Crystal record: MgBi2CrO6 (R3)

The starting structure is that of MgBi2TiO6 (R3), with Ti replaced by Cr.

VASP relaxed the atoms and the lattice in PBE+U, with PBE PAW potentials (O, Mg, Cr_pv, Bi), a 520 eV cutoff, Gaussian smearing of 0.05 eV, U = 3.7 eV on Cr d and 5×5×5 k-points along the computed cell's own vectors. r2SCAN was run once at that geometry, with no U, from the same starting spins. Its potential for Cr has the 3p shell in the core. The spins are collinear and spin–orbit coupling is left out, so no moment has an orbital part. An atom's moment is the part within a sphere round it, so the atoms' moments needn't add up to the cell's. In a test, such moments on V to Ni lay typically 0.2 to 0.4 μB from measured ordered moments. In a test, a search of spin orders like the one below ended with antiparallel spins for three in four known antiferromagnets, and with parallel ones for seven in eight ferromagnets.

Computing times, on virtual CPUs of a shared Intel Xeon server
Method | k-points | Work | Runs | Total CPU time
PBE+U (VASP) | 5×5×5 | 1 cell of 10 atoms, relaxed | 11 | 1.8 h
r2SCAN (VASP) | 5×5×5 | 1 cell of 10 atoms, fixed geometry | 1 | 8.2 min
A total includes any relaxation, mostly from another method's geometry, and further runs for band edges, spin states, other properties or references, whose cells and meshes can differ.

In a metal, r2SCAN tends to overstate moments. The PBE+U formation energy is against the pure elements, each relaxed by the same method but with no U on Cr. It includes the fitted corrections of Wang et al. (2021) that the Materials Project uses: −0.687 eV for each O and −1.999 eV for each Cr. In a test on known compounds, such values lay typically 0.05 eV per atom from measured enthalpies, and over 0.18 in one case of ten. It doesn't show whether the crystal is stable against other compounds.

Property | Method and value
Net spin moment of the 10-atom cell | PBE+U gives 2.00 μB, r2SCAN gives 2.00 μB
Formation energy | PBE+U gives −2.053 eV/atom
Volume | PBE+U gives 12.71 Å³ per atom

In PBE+U the state given has parallel spins, and no gap or one of under 0.1 eV. Its spins started with sizes of 4 μB on Cr. The crystal was first relaxed from a start with parallel spins, and two other patterns of signs were then tried at that geometry. The first state is the one given. The nearest other had antiparallel spins that cancel, and lay 6 meV per atom of Cr above it. So small a difference leaves the true order open. The relaxation kept the symmetry of the atoms and their starting spins. Any distortions of under 0.02 Å were then averaged out.

The crystal is trigonal (R3). Its 10-atom cell in JSON:
{"lattice_angstrom": [[2.7901, 1.6109, 4.7131], [-2.7901, 1.6109, 4.7131], [0.0, -3.2217, 4.7131]], "species": ["O", "O", "O", "O", "O", "O", "Mg", "Cr", "Bi", "Bi"], "fractional": [[0.9678, 0.5645, 0.1341], [0.1341, 0.9678, 0.5645], [0.5645, 0.1341, 0.9678], [0.4416, 0.6333, 0.0781], [0.0781, 0.4416, 0.6333], [0.6333, 0.0781, 0.4416], [0.7859, 0.7859, 0.7859], [0.2933, 0.2933, 0.2933], [0.5112, 0.5112, 0.5112], [0.0033, 0.0033, 0.0033]]}

Spin moments in μB, in the same order of atoms:
PBE+U: −0.08 −0.08 −0.08 −0.15 −0.15 −0.15 0.00 2.77 0.02 −0.07
r2SCAN: −0.06 −0.06 −0.06 −0.12 −0.12 −0.12 0.00 2.54 0.02 −0.04